Relaxed structures: GaN

In GaN, every N atom was replaced by P, As or Sb. Each began in the structure of GaN, and the atoms and the lattice relaxed within its symmetry.

GaN (P42/mnm), relaxed in LDA (GPAW):
{"group": "P4_2/mnm", "cell": {"a": 5.487, "c": 3.201}, "sites": [["Ga", "4f", 0.1792, 0.1792, 0], ["N", "4g", 0.1823, 0.8177, 0]]}

GaP (P42/mnm), relaxed in LDA (GPAW):
{"group": "P4_2/mnm", "cell": {"a": 6.636, "c": 3.849}, "sites": [["Ga", "4f", 0.1759, 0.1759, 0], ["P", "4g", 0.1827, 0.8173, 0]]}

GaSb (P42/mnm), relaxed in LDA (GPAW):
{"group": "P4_2/mnm", "cell": {"a": 7.391, "c": 4.281}, "sites": [["Ga", "4f", 0.1751, 0.1751, 0], ["Sb", "4g", 0.1826, 0.8174, 0]]}
